Relaxed structures: InTaO4

Films of InTaO4 with (010) faces were cut to different thicknesses. Each has the bulk's composition, and bare surfaces. The in-plane lattice was held at the bulk's, and all atoms relaxed.

InTaO4 (P2/c), relaxed in PW91 (SIESTA):
{"group": "P2/c", "cell": {"a": 4.905, "b": 5.883, "c": 5.226, "beta": 91.45}, "sites": [["In", "2f", 0.5, 0.3199, 0.75], ["O", "4g", 0.2124, 0.1008, 0.9383], ["O", "4g", 0.2582, 0.3793, 0.3991], ["Ta", "2e", 0, 0.1728, 0.25]]}

The (010) surface of InTaO4 (P2/c), 5.8 Å film, relaxed in PBEsol (VASP):
12
Lattice="5.1691 -0.0003 0 -0.1072 4.839 0 0 0 17.4121" pbc="T T F"
O 4.837 1.164 6.472
O 2.809 3.675 6.472
In 1.239 2.419 7.057
Ta 3.877 0 7.588
O 2.316 1.066 8.164
O 0.161 3.773 8.164
O 4.9 1.066 9.248
O 2.746 3.773 9.248
Ta 1.292 0 9.824
In 3.823 2.419 10.355
O 2.253 1.164 10.94
O 0.224 3.675 10.94

The (010) surface of InTaO4 (P2/c), 5.8 Å film, relaxed in PW91 (SIESTA):
12
Lattice="5.227 -0.0092 0 -0.1167 4.904 0 0 0 17.4121" pbc="T T F"
O 4.879 1.153 6.435
O 2.845 3.737 6.435
In 1.248 2.45 7.06
Ta 3.92 -0.007 7.562
O 2.364 1.076 8.166
O 0.133 3.823 8.166
O 4.978 1.071 9.246
O 2.746 3.819 9.246
Ta 1.307 -0.002 9.85
In 3.862 2.445 10.352
O 2.266 1.158 10.977
O 0.231 3.742 10.977

The (010) surface of InTaO4 (P2/c), 11.6 Å film, relaxed in PBEsol (VASP):
24
Lattice="5.1691 -0.0003 0 -0.1072 4.839 0 0 0 23.2204" pbc="T T F"
O 4.832 1.165 6.492
O 2.814 3.674 6.492
In 1.239 2.419 7.017
Ta 3.877 0 7.625
O 2.285 1.06 8.152
O 0.192 3.779 8.152
O 4.832 1.038 9.285
O 2.815 3.801 9.285
Ta 1.292 0 9.737
In 3.823 2.419 10.553
O 2.041 1.257 10.934
O 0.436 3.582 10.934
O 4.626 1.257 12.286
O 3.02 3.582 12.286
In 1.239 2.419 12.667
Ta 3.877 0 13.483
O 2.247 1.038 13.935
O 0.23 3.801 13.935
O 4.87 1.06 15.069
O 2.777 3.779 15.069
Ta 1.292 0 15.595
In 3.823 2.419 16.203
O 2.248 1.165 16.728
O 0.23 3.674 16.728

The (010) surface of InTaO4 (P2/c), 11.6 Å film, relaxed in PW91 (SIESTA):
24
Lattice="5.227 -0.0092 0 -0.1167 4.904 0 0 0 23.2204" pbc="T T F"
O 4.872 1.156 6.423
O 2.852 3.734 6.423
In 1.248 2.45 6.984
Ta 3.92 -0.007 7.567
O 2.326 1.066 8.118
O 0.17 3.834 8.118
O 4.903 1.037 9.248
O 2.82 3.853 9.248
Ta 1.307 -0.002 9.723
In 3.862 2.445 10.517
O 2.057 1.261 10.924
O 0.44 3.638 10.924
O 4.671 1.257 12.297
O 3.053 3.634 12.297
In 1.248 2.45 12.703
Ta 3.92 -0.007 13.498
O 2.29 1.041 13.972
O 0.207 3.858 13.972
O 4.94 1.061 15.102
O 2.784 3.829 15.102
Ta 1.307 -0.002 15.654
In 3.862 2.445 16.236
O 2.259 1.161 16.798
O 0.238 3.738 16.798

The (010) surface of InTaO4 (P2/c), 17.4 Å film, relaxed in PBEsol (VASP):
36
Lattice="5.1691 -0.0003 0 -0.1072 4.839 0 0 0 29.0287" pbc="T T F"
O 4.831 1.165 6.49
O 2.815 3.673 6.49
In 1.239 2.419 7.012
Ta 3.877 0 7.624
O 2.283 1.058 8.146
O 0.194 3.78 8.146
O 4.83 1.039 9.285
O 2.816 3.8 9.285
Ta 1.292 0 9.729
In 3.823 2.419 10.562
O 2.043 1.256 10.927
O 0.435 3.583 10.927
O 4.626 1.257 12.301
O 3.021 3.581 12.301
In 1.239 2.419 12.646
Ta 3.877 0 13.509
O 2.232 1.037 13.924
O 0.245 3.802 13.924
O 4.817 1.037 15.105
O 2.83 3.802 15.105
Ta 1.292 0 15.519
In 3.823 2.419 16.383
O 2.041 1.258 16.728
O 0.436 3.581 16.728
O 4.627 1.256 18.102
O 3.019 3.583 18.102
In 1.239 2.419 18.467
Ta 3.877 0 19.3
O 2.246 1.039 19.744
O 0.232 3.8 19.744
O 4.868 1.058 20.883
O 2.779 3.78 20.883
Ta 1.292 0 21.405
In 3.823 2.419 22.017
O 2.247 1.165 22.538
O 0.231 3.673 22.538

The (010) surface of InTaO4 (P2/c), 17.4 Å film, relaxed in PW91 (SIESTA):
36
Lattice="5.227 -0.0092 0 -0.1167 4.904 0 0 0 29.0287" pbc="T T F"
O 4.871 1.157 6.385
O 2.853 3.734 6.385
In 1.248 2.45 6.942
Ta 3.92 -0.007 7.53
O 2.324 1.064 8.076
O 0.173 3.835 8.076
O 4.901 1.037 9.213
O 2.823 3.853 9.213
Ta 1.307 -0.002 9.679
In 3.862 2.445 10.492
O 2.058 1.26 10.882
O 0.439 3.639 10.882
O 4.669 1.259 12.278
O 3.055 3.631 12.278
In 1.248 2.45 12.646
Ta 3.92 -0.007 13.491
O 2.269 1.037 13.925
O 0.227 3.862 13.925
O 4.883 1.033 15.103
O 2.841 3.858 15.103
Ta 1.307 -0.002 15.538
In 3.862 2.445 16.383
O 2.056 1.263 16.751
O 0.441 3.636 16.751
O 4.671 1.256 18.147
O 3.053 3.635 18.147
In 1.248 2.45 18.537
Ta 3.92 -0.007 19.35
O 2.288 1.042 19.816
O 0.209 3.857 19.816
O 4.938 1.059 20.953
O 2.786 3.831 20.953
Ta 1.307 -0.002 21.499
In 3.862 2.445 22.086
O 2.258 1.161 22.644
O 0.239 3.738 22.644
